Relaxed structures: Al4HfTiO10

The amount of N in Al4HfTiO10 was varied, by putting it in place of one O atom (next to 2 Al and 2 Hf) in cells of 32 and 16 atoms. In each cell the atoms and the lattice relaxed.

N substituting for O (next to 2 Al and 2 Hf) in Al4HfTiO10 (Amm2), 5% N, spin-polarized, relaxed in r2SCAN (VASP):
32
Lattice="-1.8244 0 -4.6827 5.4718 0 -4.6821 0 -9.9254 0" pbc="T T T"
O 3.646 -6.756 -7.618
O 3.646 -3.169 -7.618
Hf 1.79 0 -7.591
O 1.831 -4.963 -7.173
N 3.647 0 -6.71
O 1.796 -7.997 -6.468
O 1.796 -1.928 -6.468
Ti 3.644 -4.963 -6.435
Al -0.002 -7.861 -5.97
Al 3.65 -7.887 -6.016
Al -0.002 -2.064 -5.97
Al 3.65 -2.039 -6.016
O 0.002 -6.225 -5.099
O 3.645 -6.24 -5.112
O 0.002 -3.7 -5.099
O 3.645 -3.685 -5.112
O 0.004 -8.512 -4.291
O 3.644 -8.529 -4.321
O 0.004 -1.413 -4.291
O 3.644 -1.396 -4.321
Al 3.645 -6.854 -3.388
Al 0.003 -6.849 -3.373
Al 0.003 -3.077 -3.373
Al 3.645 -3.071 -3.388
O 1.825 -6.721 -2.94
O 1.825 -3.204 -2.94
Hf 0.034 0 -2.907
O -0.008 -4.963 -2.48
O 1.824 0 -2.051
O 0.027 -7.989 -1.768
Ti 1.827 -4.963 -1.764
O 0.027 -1.936 -1.768

N substituting for O (next to 2 Al and 2 Hf) in Al4HfTiO10 (Amm2), 5% N, spin-polarized, relaxed in PBEsol (VASP):
32
Lattice="-1.8293 0 -4.6961 5.4851 0 -4.695 0 -9.8907 0" pbc="T T T"
O 3.654 -6.729 -7.64
O 3.654 -3.162 -7.64
Hf 1.807 0 -7.594
O 1.835 -4.945 -7.199
N 3.657 0 -6.715
O 1.799 -7.968 -6.488
Ti 3.654 -4.945 -6.462
O 1.799 -1.922 -6.488
Al 3.66 -7.88 -6.035
Al -0.004 -7.845 -5.99
Al -0.004 -2.046 -5.99
Al 3.66 -2.011 -6.035
O 0.002 -6.196 -5.119
O 3.653 -6.214 -5.134
O 0.002 -3.695 -5.119
O 3.653 -3.677 -5.134
O 0.002 -8.487 -4.302
O 3.654 -8.505 -4.324
O 0.002 -1.404 -4.302
O 3.654 -1.386 -4.324
Al 0.002 -6.82 -3.384
Al 3.655 -6.818 -3.398
Al 0.002 -3.071 -3.384
Al 3.655 -3.072 -3.398
O 1.83 -6.695 -2.95
O 1.83 -3.195 -2.95
Hf 0.022 0 -2.903
O -0.008 -4.945 -2.488
O 1.829 0 -2.043
O 0.027 -7.963 -1.775
Ti 1.83 -4.945 -1.777
O 0.027 -1.928 -1.775

N substituting for O (next to 2 Al and 2 Hf) in Al4HfTiO10 (Amm2), 10% N, spin-polarized, relaxed in r2SCAN (VASP):
16
Lattice="-3.6802 0 0 1.8401 0 -4.6598 0 -9.9007 0" pbc="T T T"
O 0 -8.501 -4.283
O 0 -1.399 -4.283
Al 0 -6.826 -3.365
Al 0 -3.075 -3.365
O -1.84 -6.718 -2.935
O -1.84 -3.182 -2.935
Hf 0 0 -2.865
O 0 -4.95 -2.48
N -1.84 0 -2
O 0 -7.947 -1.759
Ti -1.84 -4.95 -1.767
O 0 -1.954 -1.759
Al -1.84 -7.859 -1.314
Al -1.84 -2.041 -1.314
O -1.84 -6.214 -0.427
O -1.84 -3.686 -0.427

N substituting for O (next to 2 Al and 2 Hf) in Al4HfTiO10 (Amm2), 10% N, spin-polarized, relaxed in PBEsol (VASP):
16
Lattice="-3.6697 0 0 1.8349 0 -4.6947 0 -9.8709 0" pbc="T T T"
O 0 -8.472 -4.307
O 0 -1.398 -4.307
Al 0 -6.797 -3.394
Al 0 -3.074 -3.394
O -1.835 -6.693 -2.954
O -1.835 -3.178 -2.954
Hf 0 0 -2.892
O 0 -4.935 -2.5
N -1.835 0 -2.013
O 0 -7.924 -1.775
Ti -1.835 -4.935 -1.78
O 0 -1.947 -1.775
Al -1.835 -7.862 -1.321
Al -1.835 -2.009 -1.321
O -1.835 -6.191 -0.436
O -1.835 -3.68 -0.436
